Relaxed structures: TaNbN2

The outermost plane of N on both faces of a (010) film of TaNbN2 was replaced by C or P. The film has 16 atoms in its cell. They relaxed, at the in-plane lattice that an earlier step gave it.

A (010) film of TaNbN2, about 12 Å thick (on the ordered crystal's own axes), relaxed in PBE (VASP):
16
Lattice="5.6788 0 0 0 3.2039 0 0 0 23.183" pbc="T T F"
N 1.983 1.602 6.639
Ta 0.108 1.602 7.238
Nb 2.686 0 7.616
N 4.712 0 7.785
N 2.493 0 9.628
Nb 0.375 0 9.676
N 4.884 1.602 10.388
Ta 2.862 1.602 10.893
Ta 0.023 1.602 12.29
N 2.045 1.602 12.795
Nb 3.214 0 13.507
N 5.332 0 13.555
N 1.873 0 15.398
Nb 5.526 0 15.567
Ta 2.948 1.602 15.945
N 4.822 1.602 16.544

A (010) film of TaNbN2, about 12 Å thick (on the ordered crystal's own axes), with C for the outermost N, relaxed in PBE (VASP):
16
Lattice="5.6788 0 0 0 3.2039 0 0 0 22.9056" pbc="T T F"
C 2.034 1.602 6.438
Ta 0.108 1.602 7.102
Nb 2.684 0 7.473
N 4.741 0 7.606
N 2.467 0 9.533
Nb 0.359 0 9.55
N 4.857 1.602 10.253
Ta 2.852 1.602 10.739
Ta 0.012 1.602 12.167
N 2.018 1.602 12.652
Nb 3.199 0 13.355
N 5.307 0 13.373
N 1.902 0 15.3
Nb 5.523 0 15.432
Ta 2.947 1.602 15.804
C 4.874 1.602 16.468

A (010) film of TaNbN2, about 12 Å thick (on the ordered crystal's own axes), with P for the outermost N, relaxed in PBE (VASP):
16
Lattice="5.6788 0 0 0 3.2039 0 0 0 22.9056" pbc="T T F"
P 2.099 1.602 5.744
Ta 0.055 1.602 7.033
Nb 2.728 0 7.521
N 4.747 0 7.667
N 2.44 0 9.541
Nb 0.339 0 9.553
N 4.851 1.602 10.232
Ta 2.844 1.602 10.75
Ta 0.004 1.602 12.156
N 2.012 1.602 12.674
Nb 3.178 0 13.353
N 5.28 0 13.365
N 1.907 0 15.238
Nb 5.568 0 15.385
Ta 2.894 1.602 15.872
P 4.938 1.602 17.161
